Relaxed structures: VPtNi

In VPtNi, every V atom was replaced by Nb or Mo. Each began in the structure of VPtNi, and the atoms and the lattice relaxed within its symmetry.

NbPtNi (Imm2), held on the lattice of VPtNi, relaxed in PBEsol (VASP):
{"group": "Imm2", "cell": {"a": 2.653, "b": 3.613, "c": 7.916}, "sites": [["Nb", "2a", 0, 0, 0.0048], ["Ni", "2a", 0, 0, 0.6661], ["Pt", "2a", 0, 0, 0.3291]]}
